Relaxed structures: MgHg2Zn3S6

Hydrostatic pressure was applied to MgHg2Zn3S6. The atoms and the lattice relaxed at each pressure.

MgHg2Zn3S6 (P3m1), relaxed in HSE06:
{"group": "P3m1", "cell": {"a": 3.972, "c": 19.619}, "sites": [["Hg", "1a", 0, 0, 0.8381], ["Hg", "1c", "2/3", "1/3", 0.3331], ["Mg", "1a", 0, 0, 0.5033], ["S", "1a", 0, 0, 0.2798], ["S", "1a", 0, 0, 0.6284], ["S", "1a", 0, 0, 0.9672], ["S", "1c", "2/3", "1/3", 0.1239], ["S", "1c", "2/3", "1/3", 0.4619], ["S", "1c", "2/3", "1/3", 0.7849], ["Zn", "1a", 0, 0, 0.1602], ["Zn", "1c", "2/3", "1/3", 0.0039], ["Zn", "1c", "2/3", "1/3", 0.6653]]}

MgHg2Zn3S6 (P3m1), relaxed in r2SCAN+D4:
{"group": "P3m1", "cell": {"a": 3.932, "c": 19.587}, "sites": [["Hg", "1a", 0, 0, 0.8396], ["Hg", "1c", "2/3", "1/3", 0.3336], ["Mg", "1a", 0, 0, 0.504], ["S", "1a", 0, 0, 0.2778], ["S", "1a", 0, 0, 0.6286], ["S", "1a", 0, 0, 0.9681], ["S", "1c", "2/3", "1/3", 0.1233], ["S", "1c", "2/3", "1/3", 0.4619], ["S", "1c", "2/3", "1/3", 0.7837], ["Zn", "1a", 0, 0, 0.1595], ["Zn", "1c", "2/3", "1/3", 0.0044], ["Zn", "1c", "2/3", "1/3", 0.6655]]}

MgHg2Zn3S6 (P3m1), at 0.5 GPa, relaxed in HSE06:
{"group": "P3m1", "cell": {"a": 3.961, "c": 19.579}, "sites": [["Hg", "1a", 0, 0, 0.8382], ["Hg", "1c", "2/3", "1/3", 0.3332], ["Mg", "1a", 0, 0, 0.5034], ["S", "1a", 0, 0, 0.2797], ["S", "1a", 0, 0, 0.6284], ["S", "1a", 0, 0, 0.9673], ["S", "1c", "2/3", "1/3", 0.1239], ["S", "1c", "2/3", "1/3", 0.462], ["S", "1c", "2/3", "1/3", 0.7847], ["Zn", "1a", 0, 0, 0.1601], ["Zn", "1c", "2/3", "1/3", 0.0039], ["Zn", "1c", "2/3", "1/3", 0.6653]]}

MgHg2Zn3S6 (P3m1), at 0.5 GPa, relaxed in PBEsol:
{"group": "P3m1", "cell": {"a": 3.917, "c": 19.453}, "sites": [["Hg", "1a", 0, 0, 0.8394], ["Hg", "1c", "2/3", "1/3", 0.3328], ["Mg", "1a", 0, 0, 0.504], ["S", "1a", 0, 0, 0.278], ["S", "1a", 0, 0, 0.6296], ["S", "1a", 0, 0, 0.968], ["S", "1c", "2/3", "1/3", 0.1234], ["S", "1c", "2/3", "1/3", 0.461], ["S", "1c", "2/3", "1/3", 0.7845], ["Zn", "1a", 0, 0, 0.1593], ["Zn", "1c", "2/3", "1/3", 0.004], ["Zn", "1c", "2/3", "1/3", 0.6659]]}

MgHg2Zn3S6 (P3m1), at 0.5 GPa, relaxed in r2SCAN:
{"group": "P3m1", "cell": {"a": 3.938, "c": 19.607}, "sites": [["Hg", "1a", 0, 0, 0.8395], ["Hg", "1c", "2/3", "1/3", 0.3336], ["Mg", "1a", 0, 0, 0.504], ["S", "1a", 0, 0, 0.2779], ["S", "1a", 0, 0, 0.6286], ["S", "1a", 0, 0, 0.9681], ["S", "1c", "2/3", "1/3", 0.1234], ["S", "1c", "2/3", "1/3", 0.4619], ["S", "1c", "2/3", "1/3", 0.7837], ["Zn", "1a", 0, 0, 0.1595], ["Zn", "1c", "2/3", "1/3", 0.0044], ["Zn", "1c", "2/3", "1/3", 0.6655]]}

MgHg2Zn3S6 (P3m1), at 0.5 GPa, relaxed in r2SCAN+D4:
{"group": "P3m1", "cell": {"a": 3.922, "c": 19.552}, "sites": [["Hg", "1a", 0, 0, 0.8397], ["Hg", "1c", "2/3", "1/3", 0.3338], ["Mg", "1a", 0, 0, 0.5041], ["S", "1a", 0, 0, 0.2777], ["S", "1a", 0, 0, 0.6286], ["S", "1a", 0, 0, 0.9681], ["S", "1c", "2/3", "1/3", 0.1233], ["S", "1c", "2/3", "1/3", 0.4619], ["S", "1c", "2/3", "1/3", 0.7836], ["Zn", "1a", 0, 0, 0.1594], ["Zn", "1c", "2/3", "1/3", 0.0044], ["Zn", "1c", "2/3", "1/3", 0.6655]]}

MgHg2Zn3S6 (P3m1), at 1 GPa, relaxed in HSE06:
{"group": "P3m1", "cell": {"a": 3.951, "c": 19.54}, "sites": [["Hg", "1a", 0, 0, 0.8383], ["Hg", "1c", "2/3", "1/3", 0.3333], ["Mg", "1a", 0, 0, 0.5034], ["S", "1a", 0, 0, 0.2796], ["S", "1a", 0, 0, 0.6283], ["S", "1a", 0, 0, 0.9673], ["S", "1c", "2/3", "1/3", 0.1238], ["S", "1c", "2/3", "1/3", 0.462], ["S", "1c", "2/3", "1/3", 0.7846], ["Zn", "1a", 0, 0, 0.1601], ["Zn", "1c", "2/3", "1/3", 0.0039], ["Zn", "1c", "2/3", "1/3", 0.6652]]}

MgHg2Zn3S6 (P3m1), at 1 GPa, relaxed in PBEsol:
{"group": "P3m1", "cell": {"a": 3.906, "c": 19.419}, "sites": [["Hg", "1a", 0, 0, 0.8396], ["Hg", "1c", "2/3", "1/3", 0.333], ["Mg", "1a", 0, 0, 0.5041], ["S", "1a", 0, 0, 0.2779], ["S", "1a", 0, 0, 0.6295], ["S", "1a", 0, 0, 0.968], ["S", "1c", "2/3", "1/3", 0.1234], ["S", "1c", "2/3", "1/3", 0.461], ["S", "1c", "2/3", "1/3", 0.7844], ["Zn", "1a", 0, 0, 0.1592], ["Zn", "1c", "2/3", "1/3", 0.0041], ["Zn", "1c", "2/3", "1/3", 0.6658]]}

MgHg2Zn3S6 (P3m1), at 1 GPa, relaxed in r2SCAN:
{"group": "P3m1", "cell": {"a": 3.928, "c": 19.572}, "sites": [["Hg", "1a", 0, 0, 0.8396], ["Hg", "1c", "2/3", "1/3", 0.3337], ["Mg", "1a", 0, 0, 0.5041], ["S", "1a", 0, 0, 0.2778], ["S", "1a", 0, 0, 0.6286], ["S", "1a", 0, 0, 0.9681], ["S", "1c", "2/3", "1/3", 0.1233], ["S", "1c", "2/3", "1/3", 0.4619], ["S", "1c", "2/3", "1/3", 0.7836], ["Zn", "1a", 0, 0, 0.1595], ["Zn", "1c", "2/3", "1/3", 0.0044], ["Zn", "1c", "2/3", "1/3", 0.6654]]}

MgHg2Zn3S6 (P3m1), at 1 GPa, relaxed in r2SCAN+D4:
{"group": "P3m1", "cell": {"a": 3.911, "c": 19.518}, "sites": [["Hg", "1a", 0, 0, 0.8399], ["Hg", "1c", "2/3", "1/3", 0.3339], ["Mg", "1a", 0, 0, 0.5042], ["S", "1a", 0, 0, 0.2776], ["S", "1a", 0, 0, 0.6286], ["S", "1a", 0, 0, 0.9681], ["S", "1c", "2/3", "1/3", 0.1233], ["S", "1c", "2/3", "1/3", 0.4619], ["S", "1c", "2/3", "1/3", 0.7835], ["Zn", "1a", 0, 0, 0.1594], ["Zn", "1c", "2/3", "1/3", 0.0044], ["Zn", "1c", "2/3", "1/3", 0.6654]]}

MgHg2Zn3S6 (P3m1), at 1.5 GPa, relaxed in HSE06:
{"group": "P3m1", "cell": {"a": 3.94, "c": 19.503}, "sites": [["Hg", "1a", 0, 0, 0.8385], ["Hg", "1c", "2/3", "1/3", 0.3335], ["Mg", "1a", 0, 0, 0.5035], ["S", "1a", 0, 0, 0.2795], ["S", "1a", 0, 0, 0.6283], ["S", "1a", 0, 0, 0.9673], ["S", "1c", "2/3", "1/3", 0.1238], ["S", "1c", "2/3", "1/3", 0.4621], ["S", "1c", "2/3", "1/3", 0.7845], ["Zn", "1a", 0, 0, 0.16], ["Zn", "1c", "2/3", "1/3", 0.0039], ["Zn", "1c", "2/3", "1/3", 0.6651]]}

MgHg2Zn3S6 (P3m1), at 1.5 GPa, relaxed in PBEsol:
{"group": "P3m1", "cell": {"a": 3.896, "c": 19.385}, "sites": [["Hg", "1a", 0, 0, 0.8397], ["Hg", "1c", "2/3", "1/3", 0.3332], ["Mg", "1a", 0, 0, 0.5042], ["S", "1a", 0, 0, 0.2778], ["S", "1a", 0, 0, 0.6295], ["S", "1a", 0, 0, 0.968], ["S", "1c", "2/3", "1/3", 0.1234], ["S", "1c", "2/3", "1/3", 0.4611], ["S", "1c", "2/3", "1/3", 0.7843], ["Zn", "1a", 0, 0, 0.1592], ["Zn", "1c", "2/3", "1/3", 0.0041], ["Zn", "1c", "2/3", "1/3", 0.6657]]}

MgHg2Zn3S6 (P3m1), at 1.5 GPa, relaxed in r2SCAN:
{"group": "P3m1", "cell": {"a": 3.917, "c": 19.539}, "sites": [["Hg", "1a", 0, 0, 0.8398], ["Hg", "1c", "2/3", "1/3", 0.3339], ["Mg", "1a", 0, 0, 0.5041], ["S", "1a", 0, 0, 0.2777], ["S", "1a", 0, 0, 0.6286], ["S", "1a", 0, 0, 0.9681], ["S", "1c", "2/3", "1/3", 0.1233], ["S", "1c", "2/3", "1/3", 0.4619], ["S", "1c", "2/3", "1/3", 0.7835], ["Zn", "1a", 0, 0, 0.1594], ["Zn", "1c", "2/3", "1/3", 0.0044], ["Zn", "1c", "2/3", "1/3", 0.6654]]}

MgHg2Zn3S6 (P3m1), at 1.5 GPa, relaxed in r2SCAN+D4:
{"group": "P3m1", "cell": {"a": 3.901, "c": 19.486}, "sites": [["Hg", "1a", 0, 0, 0.84], ["Hg", "1c", "2/3", "1/3", 0.334], ["Mg", "1a", 0, 0, 0.5042], ["S", "1a", 0, 0, 0.2775], ["S", "1a", 0, 0, 0.6285], ["S", "1a", 0, 0, 0.9682], ["S", "1c", "2/3", "1/3", 0.1232], ["S", "1c", "2/3", "1/3", 0.462], ["S", "1c", "2/3", "1/3", 0.7834], ["Zn", "1a", 0, 0, 0.1593], ["Zn", "1c", "2/3", "1/3", 0.0044], ["Zn", "1c", "2/3", "1/3", 0.6653]]}

MgHg2Zn3S6 (P3m1), at 2 GPa, relaxed in HSE06:
{"group": "P3m1", "cell": {"a": 3.93, "c": 19.468}, "sites": [["Hg", "1a", 0, 0, 0.8386], ["Hg", "1c", "2/3", "1/3", 0.3336], ["Mg", "1a", 0, 0, 0.5036], ["S", "1a", 0, 0, 0.2794], ["S", "1a", 0, 0, 0.6283], ["S", "1a", 0, 0, 0.9673], ["S", "1c", "2/3", "1/3", 0.1238], ["S", "1c", "2/3", "1/3", 0.4621], ["S", "1c", "2/3", "1/3", 0.7844], ["Zn", "1a", 0, 0, 0.16], ["Zn", "1c", "2/3", "1/3", 0.0039], ["Zn", "1c", "2/3", "1/3", 0.6651]]}

MgHg2Zn3S6 (P3m1), at 2 GPa, relaxed in PBEsol:
{"group": "P3m1", "cell": {"a": 3.886, "c": 19.353}, "sites": [["Hg", "1a", 0, 0, 0.8398], ["Hg", "1c", "2/3", "1/3", 0.3333], ["Mg", "1a", 0, 0, 0.5042], ["S", "1a", 0, 0, 0.2777], ["S", "1a", 0, 0, 0.6295], ["S", "1a", 0, 0, 0.9681], ["S", "1c", "2/3", "1/3", 0.1233], ["S", "1c", "2/3", "1/3", 0.4611], ["S", "1c", "2/3", "1/3", 0.7842], ["Zn", "1a", 0, 0, 0.1591], ["Zn", "1c", "2/3", "1/3", 0.004], ["Zn", "1c", "2/3", "1/3", 0.6657]]}

MgHg2Zn3S6 (P3m1), at 2 GPa, relaxed in r2SCAN:
{"group": "P3m1", "cell": {"a": 3.907, "c": 19.507}, "sites": [["Hg", "1a", 0, 0, 0.8399], ["Hg", "1c", "2/3", "1/3", 0.334], ["Mg", "1a", 0, 0, 0.5042], ["S", "1a", 0, 0, 0.2776], ["S", "1a", 0, 0, 0.6285], ["S", "1a", 0, 0, 0.9681], ["S", "1c", "2/3", "1/3", 0.1233], ["S", "1c", "2/3", "1/3", 0.462], ["S", "1c", "2/3", "1/3", 0.7834], ["Zn", "1a", 0, 0, 0.1594], ["Zn", "1c", "2/3", "1/3", 0.0044], ["Zn", "1c", "2/3", "1/3", 0.6653]]}

MgHg2Zn3S6 (P3m1), at 2 GPa, relaxed in r2SCAN+D4:
{"group": "P3m1", "cell": {"a": 3.891, "c": 19.456}, "sites": [["Hg", "1a", 0, 0, 0.8401], ["Hg", "1c", "2/3", "1/3", 0.3342], ["Mg", "1a", 0, 0, 0.5043], ["S", "1a", 0, 0, 0.2774], ["S", "1a", 0, 0, 0.6285], ["S", "1a", 0, 0, 0.9682], ["S", "1c", "2/3", "1/3", 0.1232], ["S", "1c", "2/3", "1/3", 0.462], ["S", "1c", "2/3", "1/3", 0.7833], ["Zn", "1a", 0, 0, 0.1593], ["Zn", "1c", "2/3", "1/3", 0.0044], ["Zn", "1c", "2/3", "1/3", 0.6653]]}
